Relaxed structures: HMnO2

Shear strain was applied to HMnO2 between [100] and [010]. The strain is the decrease of the right angle between them, in hundredths of a radian. Only the atoms relaxed in the strained cells.

HMnO2 (P21/c), +0.75% shear strain between [100] and [010], spin-polarized, relaxed in r2SCAN (VASP):
16
Lattice="5.2752 0.0198 0.0074 0.0197 5.2537 0 -2.1887 -0.0082 4.8453" pbc="T T T"
O 4.337 3.291 0.632
O 1.729 4.589 0.58
H 3.622 2.765 1.125
Mn 3.345 0.063 1.196
Mn 0.847 2.682 1.233
H 0.573 0.126 1.306
O -0.147 0.648 1.8
O 2.481 1.963 1.851
O 0.625 3.302 3.002
O 3.253 4.617 3.053
H 2.534 5.139 3.546
Mn 2.259 2.583 3.62
H -0.515 2.5 3.728
Mn -0.239 5.203 3.656
O -1.23 1.975 4.221
O 1.377 0.677 4.273

HMnO2 (P21/c), +0.75% shear strain between [100] and [010], spin-polarized, relaxed in PBEsol (VASP):
{"group": "P-1", "cell": {"a": 5.193, "b": 5.212, "c": 5.269, "alpha": 65.68, "beta": 89.82, "gamma": 89.57}, "sites": [["H", "2i", 0.0175, 0.2272, 0.7346], ["H", "2i", 0.4822, 0.2268, 0.2347], ["Mn", "2i", 0.0072, 0.7377, 0.7546], ["Mn", "2i", 0.4927, 0.7376, 0.2546], ["O", "2i", 0.1233, 0.1271, 0.6299], ["O", "2i", 0.1274, 0.6275, 0.123], ["O", "2i", 0.3722, 0.6287, 0.6229], ["O", "2i", 0.3767, 0.1282, 0.1302]]}

HMnO2 (P21/c), +1.5% shear strain between [100] and [010], spin-polarized, relaxed in r2SCAN (VASP):
16
Lattice="5.2752 0.0396 0.0074 0.0394 5.2537 0.0001 -2.1887 -0.0165 4.8453" pbc="T T T"
O 4.346 3.307 0.632
O 1.749 4.597 0.58
H 3.633 2.779 1.126
Mn 3.346 0.075 1.196
Mn 0.858 2.687 1.233
H 0.575 0.128 1.307
O -0.147 0.647 1.801
O 2.491 1.971 1.852
O 0.634 3.305 3.001
O 3.273 4.629 3.052
H 2.552 5.149 3.546
Mn 2.267 2.59 3.62
H -0.507 2.498 3.727
Mn -0.22 5.202 3.657
O -1.22 1.97 4.221
O 1.377 0.68 4.273

HMnO2 (P21/c), +1.5% shear strain between [100] and [010], spin-polarized, relaxed in PBEsol (VASP):
{"group": "P-1", "cell": {"a": 5.193, "b": 5.212, "c": 5.269, "alpha": 65.68, "beta": 89.65, "gamma": 89.14}, "sites": [["H", "2i", 0.0173, 0.2275, 0.7346], ["H", "2i", 0.4821, 0.2267, 0.2348], ["Mn", "2i", 0.0071, 0.7378, 0.7546], ["Mn", "2i", 0.4927, 0.7376, 0.2545], ["O", "2i", 0.1231, 0.1266, 0.6297], ["O", "2i", 0.1271, 0.6269, 0.123], ["O", "2i", 0.372, 0.6292, 0.6229], ["O", "2i", 0.3768, 0.1287, 0.1303]]}

HMnO2 (P21/c), +2.25% shear strain between [100] and [010], spin-polarized, relaxed in r2SCAN (VASP):
16
Lattice="5.2752 0.0593 0.0074 0.0591 5.2537 0.0001 -2.1887 -0.0247 4.8453" pbc="T T T"
O 4.355 3.322 0.633
O 1.768 4.604 0.581
H 3.645 2.793 1.127
Mn 3.346 0.087 1.196
Mn 0.869 2.691 1.232
H 0.577 0.129 1.307
O -0.148 0.647 1.801
O 2.501 1.98 1.852
O 0.644 3.308 3.001
O 3.293 4.642 3.051
H 2.569 5.159 3.545
Mn 2.277 2.597 3.621
H -0.499 2.496 3.726
Mn -0.201 5.202 3.657
O -1.21 1.966 4.22
O 1.377 0.684 4.272

HMnO2 (P21/c), +2.25% shear strain between [100] and [010], spin-polarized, relaxed in PBEsol (VASP):
{"group": "P-1", "cell": {"a": 5.193, "b": 5.212, "c": 5.269, "alpha": 65.68, "beta": 89.47, "gamma": 88.71}, "sites": [["H", "2i", 0.0172, 0.2278, 0.7346], ["H", "2i", 0.482, 0.2265, 0.2348], ["Mn", "2i", 0.0071, 0.7378, 0.7546], ["Mn", "2i", 0.4927, 0.7376, 0.2545], ["O", "2i", 0.123, 0.1261, 0.6295], ["O", "2i", 0.1268, 0.6264, 0.123], ["O", "2i", 0.3719, 0.6298, 0.6228], ["O", "2i", 0.3769, 0.1293, 0.1305]]}
